Crystal record: RbLaSn2O6 (P4/mmm)

The starting structure is that of BaTiO3 (Pm-3m), with Ti replaced by Sn and Ba replaced by equal parts of Rb and La in one ordered arrangement.

PBEsol: plane-wave DFT (VASP), gave the structure
HSE06@PBE: hybrid DFT (GPAW), at the PBEsol geometry
MACE-MPA-0: machine-learned potential, relaxed for itself
r2SCAN+D3(BJ): meta-GGA DFT (GPAW), at the PBEsol geometry

Computing times, on virtual CPUs of a shared server
Method | k-points | One run
PBEsol (VASP) | 6×6×3 | not given
r2SCAN+D3(BJ) (GPAW) | 6×6×3 | 6.9 min on 2 CPUs
HSE06@PBE (GPAW) | 3×3×2 | 2.3 min on 2 CPUs
MACE-MPA-0 | n/a | under 1 s on 1 CPU
One run is the wall time to compute the 10-atom cell from scratch, at fixed geometry with those k-points, plus any analysis of its bands, orbitals and charges, which differs between methods.

A machine-learned potential finds that this structure, once disturbed, distorts and gains at least 10 meV per atom.

The crystal is tetragonal (P4/mmm). Its primitive cell in fractional coordinates:
a, b, c = 4.07, 4.07, 8.188 Å; α, β, γ = 90°, 90°, 90°
O 0 0 0
O 0.5 0 0.786
O 0 0.5 0.786
O 0 0 0.5
O 0.5 0 0.214
O 0 0.5 0.214
Rb 0.5 0.5 0.5
Sn 0 0 0.7472
Sn 0 0 0.2528
La 0.5 0.5 0

Property | Method and value
Band gap (eV) | PBEsol gives 1.31, HSE06@PBE gives 2.97, r2SCAN+D3(BJ) gives 2.10
Formation energy (eV/atom) | PBEsol gives −2.221, MACE-MPA-0 gives −2.245
Volume per atom (Å³) | PBEsol gives 13.56, MACE-MPA-0 gives 13.99
Bulk modulus (GPa) | PBEsol gives 155, MACE-MPA-0 gives 141
Harmonic-mean electron mass (m_e) | PBEsol gives 0.199, r2SCAN+D3(BJ) gives 0.233
Long-wavelength refractive index | PBEsol gives 2.19
Shear modulus (GPa) | PBEsol gives 91, MACE-MPA-0 gives 84

In PBEsol the gap is indirect; the valence edge is mainly O p; the conduction edge is mainly Sn s and O s.

At 0 K, PBEsol finds a vibration that is very soft or unstable.